Relaxed structures: CsKTl2Se4

The Cs and K atoms of CsKTl2Se4 were arranged in different patterns on the sites that they share. All patterns used one cell of 24 atoms with 6 of these sites, and the atoms and the lattice relaxed.

CsKTl2Se4 (I422), I422 order with 100% unlike pairs, relaxed in HSE06 (VASP):
{"group": "I422", "cell": {"a": 8.538, "c": 7.244}, "sites": [["Cs", "2b", 0, 0, 0.5], ["K", "2a", 0, 0, 0], ["Se", "8j", 0.1639, 0.3361, 0.75], ["Tl", "4c", 0, 0.5, 0]]}

CsKTl2Se4 (I422), I422 order with 100% unlike pairs, relaxed in PBEsol (Quantum ESPRESSO):
{"group": "I422", "cell": {"a": 8.295, "c": 7.158}, "sites": [["Cs", "2b", 0, 0, 0.5], ["K", "2a", 0, 0, 0], ["Se", "8j", 0.1713, 0.3287, 0.75], ["Tl", "4c", 0, 0.5, 0]]}

CsKTl2Se4 (I422), I422 order with 100% unlike pairs, relaxed in r2SCAN (VASP):
{"group": "I422", "cell": {"a": 8.476, "c": 7.246}, "sites": [["Cs", "2b", 0, 0, 0.5], ["K", "2a", 0, 0, 0], ["Se", "8j", 0.1672, 0.3328, 0.75], ["Tl", "4c", 0, 0.5, 0]]}

CsKTl2Se4 (I4), relaxed in PBEsol (Quantum ESPRESSO):
{"group": "I4", "cell": {"a": 8.278, "c": 21.463}, "sites": [["Cs", "2a", 0, 0, 0.2492], ["Cs", "2a", 0, 0, 0.7497], ["Cs", "2a", 0, 0, 0.9183], ["K", "2a", 0, 0, 0.0836], ["K", "2a", 0, 0, 0.4172], ["K", "2a", 0, 0, 0.5826], ["Se", "8c", 0.1662, 0.326, 0.3345], ["Se", "8c", 0.168, 0.6787, 0.501], ["Se", "8c", 0.1715, 0.3281, 0.6645], ["Tl", "4b", 0, 0.5, 0.0826], ["Tl", "4b", 0, 0.5, 0.2494], ["Tl", "4b", 0, 0.5, 0.4179]]}

CsKTl2Se4 (I4), relaxed in r2SCAN (VASP):
{"group": "I4", "cell": {"a": 8.455, "c": 21.739}, "sites": [["Cs", "2a", 0, 0, 0.2493], ["Cs", "2a", 0, 0, 0.7491], ["Cs", "2a", 0, 0, 0.9189], ["K", "2a", 0, 0, 0.084], ["K", "2a", 0, 0, 0.4173], ["K", "2a", 0, 0, 0.5822], ["Se", "8c", 0.162, 0.3296, 0.3345], ["Se", "8c", 0.1632, 0.6752, 0.5009], ["Se", "8c", 0.1675, 0.6678, 0.1644], ["Tl", "4b", 0, 0.5, 0.0826], ["Tl", "4b", 0, 0.5, 0.2494], ["Tl", "4b", 0, 0.5, 0.4179]]}

CsKTl2Se4 (I422), I422 order with 33% unlike pairs, relaxed in HSE06 (VASP):
{"group": "I422", "cell": {"a": 8.513, "c": 21.737}, "sites": [["Cs", "2a", 0, 0, 0], ["Cs", "4e", 0, 0, 0.1681], ["K", "2b", 0, 0, 0.5], ["K", "4e", 0, 0, 0.3355], ["Se", "8j", 0.1642, 0.3358, 0.25], ["Se", "16k", 0.1559, 0.327, 0.5833], ["Tl", "4c", 0, 0.5, 0], ["Tl", "8f", 0, 0.5, 0.1666]]}

CsKTl2Se4 (I422), I422 order with 33% unlike pairs, relaxed in PBEsol (Quantum ESPRESSO):
{"group": "I422", "cell": {"a": 8.266, "c": 21.465}, "sites": [["Cs", "2a", 0, 0, 0], ["Cs", "4e", 0, 0, 0.1665], ["K", "2b", 0, 0, 0.5], ["K", "4e", 0, 0, 0.3337], ["Se", "8j", 0.1718, 0.3282, 0.25], ["Se", "16k", 0.1628, 0.319, 0.5833], ["Tl", "4c", 0, 0.5, 0], ["Tl", "8f", 0, 0.5, 0.1666]]}

CsKTl2Se4 (I422), I422 order with 33% unlike pairs, relaxed in r2SCAN (VASP):
{"group": "I422", "cell": {"a": 8.443, "c": 21.747}, "sites": [["Cs", "2a", 0, 0, 0], ["Cs", "4e", 0, 0, 0.1673], ["K", "2b", 0, 0, 0.5], ["K", "4e", 0, 0, 0.3344], ["Se", "8j", 0.1676, 0.3324, 0.25], ["Se", "16k", 0.158, 0.3224, 0.5833], ["Tl", "4c", 0, 0.5, 0], ["Tl", "8f", 0, 0.5, 0.1666]]}
